Relaxed structures: Rh3NiAl6

Films of Rh3NiAl6 with (11-20) faces were cut to different thicknesses. Each has the bulk's composition, and bare surfaces. The in-plane lattice was held at the bulk's, and all atoms relaxed.

The (11-20) surface of Rh3NiAl6 (P3m1), 4.1 Å film, relaxed in r2SCAN:
20
Lattice="10.1359 0 0 0 7.1337 0 0 0 15.0565" pbc="T T F"
Al 5.049 5.904 6.463
Al 0 5.961 6.508
Rh 0.821 1.193 6.573
Rh 5.82 1.192 6.553
Al 3.312 1.269 6.571
Al 8.35 1.252 6.599
Al 1.831 3.51 6.611
Al 6.81 3.502 6.612
Rh 9.315 3.585 6.552
Ni 4.302 3.545 6.653
Al 1.831 7.076 8.445
Ni 4.302 7.112 8.404
Al 6.81 7.069 8.444
Rh 9.315 0.019 8.505
Al 0 2.394 8.548
Rh 0.821 4.76 8.483
Al 3.312 4.836 8.486
Rh 5.82 4.759 8.503
Al 8.35 4.819 8.458
Al 5.049 2.337 8.593

The (11-20) surface of Rh3NiAl6 (P3m1), 4.1 Å film, relaxed in PBEsol:
20
Lattice="10.1127 0 0 0 7.124 0 0 0 15.0565" pbc="T T F"
Al 5.027 5.901 6.442
Al 3.301 1.257 6.547
Al 0.002 5.953 6.48
Rh 0.815 1.198 6.583
Rh 5.804 1.195 6.574
Al 8.332 1.247 6.586
Al 1.827 3.511 6.597
Al 6.802 3.499 6.596
Rh 9.303 3.573 6.559
Ni 4.293 3.537 6.657
Ni 4.293 7.099 8.399
Rh 9.303 0.011 8.497
Rh 0.815 4.76 8.473
Al 3.301 4.819 8.51
Rh 5.804 4.757 8.483
Al 8.332 4.809 8.47
Al 1.827 7.073 8.459
Al 6.802 7.061 8.46
Al 5.027 2.339 8.615
Al 0.002 2.391 8.576

The (11-20) surface of Rh3NiAl6 (P3m1), 6.2 Å film, relaxed in r2SCAN:
30
Lattice="10.1359 0 0 0 7.1337 0 0 0 17.113" pbc="T T F"
Rh 0.793 1.2 6.549
Rh 5.784 1.165 6.548
Al 6.837 3.51 6.534
Rh 9.355 3.598 6.534
Al 5.003 5.913 6.51
Al 0.012 5.969 6.493
Al 3.286 1.241 6.582
Al 8.326 1.248 6.554
Al 1.866 3.518 6.606
Ni 4.33 3.558 6.649
Al 1.791 0.027 8.556
Al 6.78 0 8.556
Al 5.087 2.326 8.556
Al 0.005 2.393 8.556
Rh 5.898 4.745 8.556
Al 8.388 4.732 8.556
Rh 0.864 4.792 8.556
Al 3.329 4.789 8.556
Ni 4.26 7.098 8.556
Rh 9.25 7.132 8.556
Al 3.286 1.241 10.531
Al 1.866 3.518 10.507
Ni 4.33 3.558 10.464
Rh 0.793 1.2 10.564
Rh 5.784 1.165 10.565
Al 8.326 1.248 10.559
Al 6.837 3.51 10.579
Rh 9.355 3.598 10.579
Al 5.003 5.913 10.603
Al 0.012 5.969 10.62

The (11-20) surface of Rh3NiAl6 (P3m1), 6.2 Å film, relaxed in PBEsol:
30
Lattice="10.1127 0 0 0 7.124 0 0 0 17.113" pbc="T T F"
Al 8.309 1.24 6.55
Al 6.824 3.513 6.533
Rh 9.339 3.585 6.539
Al 4.994 5.91 6.501
Al 0.01 5.956 6.48
Rh 0.786 1.197 6.554
Al 3.277 1.235 6.572
Rh 5.772 1.17 6.553
Al 1.855 3.516 6.597
Ni 4.32 3.552 6.648
Al 1.792 0.025 8.556
Al 6.772 0.002 8.556
Al 5.072 2.328 8.556
Al 0.006 2.388 8.556
Rh 5.875 4.745 8.556
Al 8.363 4.727 8.556
Rh 0.853 4.788 8.556
Al 3.316 4.78 8.556
Ni 4.256 7.089 8.556
Rh 9.242 7.117 8.556
Al 3.277 1.235 10.541
Al 1.855 3.516 10.516
Ni 4.32 3.552 10.465
Rh 0.786 1.197 10.559
Rh 5.772 1.17 10.56
Al 8.309 1.24 10.563
Al 6.824 3.513 10.58
Rh 9.339 3.585 10.574
Al 4.994 5.91 10.612
Al 0.01 5.956 10.633

The (11-20) surface of Rh3NiAl6 (P3m1), 8.2 Å film, relaxed in r2SCAN:
40
Lattice="10.1359 0 0 0 7.1337 0 0 0 19.1695" pbc="T T F"
Rh 0.804 1.178 6.524
Rh 9.357 3.588 6.512
Al 4.972 5.941 6.511
Al 0.018 5.951 6.474
Al 3.297 1.231 6.59
Rh 5.787 1.176 6.56
Al 8.328 1.239 6.575
Al 1.86 3.518 6.61
Al 6.836 3.51 6.562
Ni 4.31 3.558 6.641
Al 1.814 0.012 8.543
Rh 9.306 0.002 8.55
Al 0.017 2.383 8.543
Al 8.354 4.748 8.532
Rh 5.839 4.756 8.534
Al 6.815 0.002 8.551
Al 5.079 2.355 8.587
Rh 0.829 4.77 8.552
Al 3.305 4.775 8.587
Ni 4.295 7.132 8.58
Rh 0.829 1.203 10.617
Al 3.305 1.209 10.583
Rh 5.839 1.189 10.635
Al 8.354 1.181 10.637
Al 1.814 3.579 10.626
Ni 4.295 3.565 10.589
Al 6.815 3.569 10.618
Rh 9.306 3.569 10.62
Al 5.079 5.922 10.582
Al 0.017 5.95 10.626
Ni 4.31 7.125 12.529
Rh 0.804 4.745 12.646
Rh 5.787 4.743 12.61
Al 3.297 4.798 12.579
Al 8.328 4.805 12.595
Al 1.86 7.085 12.559
Al 6.836 7.077 12.607
Rh 9.357 0.021 12.658
Al 0.018 2.384 12.696
Al 4.972 2.374 12.658

The (11-20) surface of Rh3NiAl6 (P3m1), 8.2 Å film, relaxed in PBEsol:
40
Lattice="10.1127 0 0 0 7.124 0 0 0 19.1695" pbc="T T F"
Rh 0.795 1.181 6.533
Rh 9.341 3.579 6.521
Al 0.018 5.942 6.462
Al 4.962 5.933 6.502
Al 3.286 1.228 6.577
Rh 5.773 1.176 6.568
Al 8.31 1.236 6.563
Al 1.852 3.517 6.599
Al 6.822 3.508 6.551
Ni 4.304 3.551 6.645
Al 1.812 0.013 8.544
Al 0.015 2.381 8.55
Al 8.334 4.74 8.536
Rh 5.822 4.75 8.534
Al 6.804 0.002 8.553
Al 5.068 2.352 8.59
Rh 0.822 4.767 8.555
Al 3.294 4.767 8.59
Ni 4.289 7.119 8.581
Rh 9.292 7.123 8.55
Rh 0.822 1.205 10.614
Al 3.294 1.205 10.579
Rh 5.822 1.188 10.635
Al 8.334 1.177 10.634
Al 1.812 3.575 10.625
Ni 4.289 3.557 10.589
Al 6.804 3.564 10.616
Rh 9.292 3.561 10.619
Al 0.015 5.943 10.62
Al 5.068 5.914 10.579
Ni 4.304 7.113 12.525
Rh 9.341 0.017 12.649
Rh 0.795 4.743 12.637
Rh 5.773 4.738 12.602
Al 3.286 4.79 12.593
Al 8.31 4.798 12.606
Al 1.852 7.079 12.57
Al 6.822 7.07 12.619
Al 0.018 2.38 12.708
Al 4.962 2.371 12.668
